Relaxed structures: W

In pure W, one W atom in 32 was replaced by Ni, Cu or Zn. All runs used one cell of 32 atoms, in which the atoms and the lattice relaxed.

Ni substituting for W in W (Im-3m), 1 in 32, relaxed in PBEsol:
{"group": "Fm-3m", "cell": {"a": 12.583}, "sites": [["Ni", "4a", 0, 0, 0], ["W", "4b", 0, 0, 0.5], ["W", "8c", 0.25, 0.25, 0.25], ["W", "24d", 0, 0.25, 0.25], ["W", "24e", 0, 0, 0.2473], ["W", "32f", 0.1247, 0.1247, 0.1247], ["W", "32f", 0.1249, 0.1249, 0.3751]]}

Cu substituting for W in W (Im-3m), 1 in 32, relaxed in PBEsol:
{"group": "Fm-3m", "cell": {"a": 12.59}, "sites": [["Cu", "4a", 0, 0, 0], ["W", "4b", 0, 0, 0.5], ["W", "8c", 0.25, 0.25, 0.25], ["W", "24d", 0, 0.25, 0.25], ["W", "24e", 0, 0, 0.2474], ["W", "32f", 0.1247, 0.1247, 0.3753], ["W", "32f", 0.1253, 0.1253, 0.1253]]}

Zn substituting for W in W (Im-3m), 1 in 32, relaxed in PBEsol:
{"group": "Fm-3m", "cell": {"a": 12.601}, "sites": [["W", "4b", 0, 0, 0.5], ["W", "8c", 0.25, 0.25, 0.25], ["W", "24d", 0, 0.25, 0.25], ["W", "24e", 0, 0, 0.2477], ["W", "32f", 0.1245, 0.1245, 0.3755], ["W", "32f", 0.126, 0.126, 0.126], ["Zn", "4a", 0, 0, 0]]}
